Relaxed structures: CsAgO

In CsAgO, every Cs atom was replaced by Na, K or Rb. Each began in the structure of CsAgO, and the atoms and the lattice relaxed within its symmetry.

RbAgO (I4/mmm), held on the lattice of CsAgO, relaxed in PBEsol (VASP):
{"group": "I4/mmm", "cell": {"a": 10.132, "c": 6.146}, "sites": [["Ag", "8h", 0.1428, 0.1428, 0], ["O", "8i", 0, 0.2858, 0], ["Rb", "8j", 0, 0.3164, 0.5]]}
